Relaxed structures: SrIn2I4

Biaxial strain was applied to SrIn2I4 in the (010) plane. Positive strain is tensile. Indices refer to the conventional cell of the ordered crystal (C2/m). The atoms and the rest of the lattice relaxed, so that the only stress is the imposed one.

SrIn2I4 (C2/m), relaxed in rev-vdW-DF2 (VASP):
{"group": "C2/m", "cell": {"a": 15.227, "b": 4.735, "c": 10.185, "beta": 126.59}, "sites": [["I", "4i", 0.0807, 0, 0.374], ["I", "4i", 0.1752, 0.5, 0.083], ["In", "4i", 0.1009, 0.5, 0.6991], ["Sr", "2a", 0, 0, 0]]}

SrIn2I4 (C2/m), -0.8% biaxial strain in the (010) plane, relaxed in r2SCAN+rVV10 (our DFT code):
{"group": "C2/m", "cell": {"a": 15.119, "b": 4.769, "c": 10.27, "beta": 128.52}, "sites": [["I", "4i", 0.0858, 0, 0.3763], ["I", "4i", 0.1766, 0.5, 0.0813], ["In", "4i", 0.0904, 0.5, 0.6982], ["Sr", "2a", 0, 0, 0]]}

SrIn2I4 (C2/m), -0.8% biaxial strain in the (010) plane, relaxed in rVV10 (our DFT code):
{"group": "C2/m", "cell": {"a": 15.081, "b": 4.792, "c": 10.086, "beta": 126.36}, "sites": [["I", "4i", 0.0842, 0, 0.379], ["I", "4i", 0.1768, 0.5, 0.087], ["In", "4i", 0.1035, 0.5, 0.6976], ["Sr", "2a", 0, 0, 0]]}

SrIn2I4 (C2/m), -0.8% biaxial strain in the (010) plane, relaxed in rev-vdW-DF2 (VASP):
{"group": "C2/m", "cell": {"a": 15.108, "b": 4.762, "c": 10.101, "beta": 126.56}, "sites": [["I", "4i", 0.0817, 0, 0.3762], ["I", "4i", 0.1757, 0.5, 0.0843], ["In", "4i", 0.1015, 0.5, 0.6987], ["Sr", "2a", 0, 0, 0]]}

SrIn2I4 (C2/m), -1.6% biaxial strain in the (010) plane, relaxed in r2SCAN+rVV10 (our DFT code):
{"group": "C2/m", "cell": {"a": 14.997, "b": 4.803, "c": 10.188, "beta": 128.52}, "sites": [["I", "4i", 0.086, 0, 0.3781], ["I", "4i", 0.177, 0.5, 0.0827], ["In", "4i", 0.0916, 0.5, 0.6984], ["Sr", "2a", 0, 0, 0]]}

SrIn2I4 (C2/m), -1.6% biaxial strain in the (010) plane, relaxed in rVV10 (our DFT code):
{"group": "C2/m", "cell": {"a": 14.96, "b": 4.826, "c": 10.005, "beta": 126.36}, "sites": [["I", "4i", 0.0852, 0, 0.381], ["I", "4i", 0.1771, 0.5, 0.0881], ["In", "4i", 0.1041, 0.5, 0.6975], ["Sr", "2a", 0, 0, 0]]}

SrIn2I4 (C2/m), -1.6% biaxial strain in the (010) plane, relaxed in rev-vdW-DF2 (VASP):
{"group": "C2/m", "cell": {"a": 14.986, "b": 4.793, "c": 10.019, "beta": 126.56}, "sites": [["I", "4i", 0.0825, 0, 0.3782], ["I", "4i", 0.1761, 0.5, 0.0855], ["In", "4i", 0.1023, 0.5, 0.6983], ["Sr", "2a", 0, 0, 0]]}

SrIn2I4 (C2/m), -2.4% biaxial strain in the (010) plane, relaxed in r2SCAN+rVV10 (our DFT code):
{"group": "C2/m", "cell": {"a": 14.875, "b": 4.838, "c": 10.105, "beta": 128.52}, "sites": [["I", "4i", 0.0861, 0, 0.3797], ["I", "4i", 0.1774, 0.5, 0.084], ["In", "4i", 0.0928, 0.5, 0.6986], ["Sr", "2a", 0, 0, 0]]}

SrIn2I4 (C2/m), -2.4% biaxial strain in the (010) plane, relaxed in rVV10 (our DFT code):
{"group": "C2/m", "cell": {"a": 14.838, "b": 4.862, "c": 9.924, "beta": 126.36}, "sites": [["I", "4i", 0.0862, 0, 0.3829], ["I", "4i", 0.1773, 0.5, 0.0891], ["In", "4i", 0.1048, 0.5, 0.6974], ["Sr", "2a", 0, 0, 0]]}

SrIn2I4 (C2/m), -2.4% biaxial strain in the (010) plane, relaxed in rev-vdW-DF2 (VASP):
{"group": "C2/m", "cell": {"a": 14.864, "b": 4.824, "c": 9.938, "beta": 126.56}, "sites": [["I", "4i", 0.0833, 0, 0.3802], ["I", "4i", 0.1765, 0.5, 0.0866], ["In", "4i", 0.1034, 0.5, 0.6979], ["Sr", "2a", 0, 0, 0]]}

SrIn2I4 (C2/m), -2.4% biaxial strain in the (010) plane, other dimensions held, relaxed in r2SCAN+rVV10 (our DFT code):
{"group": "C2/m", "cell": {"a": 14.875, "b": 4.736, "c": 10.105, "beta": 128.52}, "sites": [["I", "4i", 0.0895, 0, 0.3814], ["I", "4i", 0.1788, 0.5, 0.0846], ["In", "4i", 0.0915, 0.5, 0.6975], ["Sr", "2a", 0, 0, 0]]}

SrIn2I4 (C2/m), -2.4% biaxial strain in the (010) plane, other dimensions held, relaxed in rVV10 (our DFT code):
{"group": "C2/m", "cell": {"a": 14.838, "b": 4.761, "c": 9.924, "beta": 126.36}, "sites": [["I", "4i", 0.0893, 0, 0.3844], ["I", "4i", 0.1786, 0.5, 0.0891], ["In", "4i", 0.1037, 0.5, 0.6958], ["Sr", "2a", 0, 0, 0]]}

SrIn2I4 (C2/m), -2.4% biaxial strain in the (010) plane, other dimensions held, relaxed in rev-vdW-DF2 (VASP):
{"group": "C2/m", "cell": {"a": 14.864, "b": 4.734, "c": 9.938, "beta": 126.56}, "sites": [["I", "4i", 0.0865, 0, 0.3818], ["I", "4i", 0.1778, 0.5, 0.0869], ["In", "4i", 0.102, 0.5, 0.6964], ["Sr", "2a", 0, 0, 0]]}
